Computed properties of BaRhZn2 (R3m)

The starting structure is a calculated one from the Alexandria database (agm003191593).

Method
The geometry is from PBEsol (420 eV cutoff) under symmetry constraints. Single-point runs followed with the hybrid HSE06. Values from the machine-learned potential PET-OMat-S and r2SCAN follow a separate relaxation.

Computing times, on virtual CPUs of a shared AMD EPYC server
Method | k-points | One run
PBEsol | 11×11×11 | 64 s on 1 CPU
r2SCAN | 11×11×11 | 47 s on 1 CPU
HSE06 | 10×10×10 | 58 s on 8 CPUs
PET-OMat-S | n/a | under 1 s on 1 CPU
PBEsol+DMFT (w2dynamics) | 10×10×10 | not given
One run is the wall time to compute the 4-atom cell from scratch, at fixed geometry with those k-points, plus any analysis of its bands, orbitals and charges, which differs between methods. DMFT's k-points and times are for primitive cells, which can have fewer atoms, and one run covers its bands and all the iterations of its loop.

The Fermi velocity is from interpolated bands, which at times puts it 10 to 20% too low. HSE06 tends to make a metal's bands too wide and its moments too large, so a GGA is often nearer to measurement. The density of states is a broadened average over interpolated bands, and can be 20% or more from the value at the Fermi level itself.

Structure
data_BaRhZn2
_symmetry_space_group_name_H-M 'R3m'
_symmetry_Int_Tables_number 160
_cell_length_a 4.362
_cell_length_b 4.362
_cell_length_c 16.618
_cell_angle_alpha 90
_cell_angle_beta 90
_cell_angle_gamma 120
loop_
_atom_site_label
_atom_site_fract_x
_atom_site_fract_y
_atom_site_fract_z
Zn1 0 0 0.5146
Zn2 0 0 0.8135
Rh1 0 0 0.1888
Ba1 0 0 0.0008

Properties
Formation energy (eV/atom): PBEsol gives −0.304, PET-OMat-S gives −0.329, r2SCAN gives −0.380
Volume per atom (Å³): PBEsol gives 22.82, PET-OMat-S gives 24.63, r2SCAN gives 23.61
Bulk modulus (GPa): PBEsol gives 57, PET-OMat-S gives 46, r2SCAN gives 57
Density of states at E_F (states/eV per atom): PBEsol gives 0.51, HSE06 gives 0.38, r2SCAN gives 0.48
Shear modulus (GPa): PBEsol gives 20, PET-OMat-S gives 16, r2SCAN gives 18
Debye temperature from elasticity (K): PBEsol gives 201, PET-OMat-S gives 183, r2SCAN gives 196
Highest phonon at Γ (cm⁻¹): PBEsol gives 224, PET-OMat-S gives 202, r2SCAN gives 216
Mean Fermi velocity (10⁵ m/s): PBEsol gives 4.1, HSE06 gives 5.1, r2SCAN gives 4.3

It has no band gap in PBEsol. It has none in HSE06 either. Dynamical mean-field theory (PBEsol+DMFT in w2dynamics; U = 4.5 eV and J = 0.67 eV on Rh d) describes the paramagnet at 600 K. Such results depend on U and J. The paramagnet is a Fermi liquid. It has a mass enhancement of 1.0 and no large unscreened d moment.

Stability
At 0 K, PBEsol finds no imaginary vibration at the zone centre.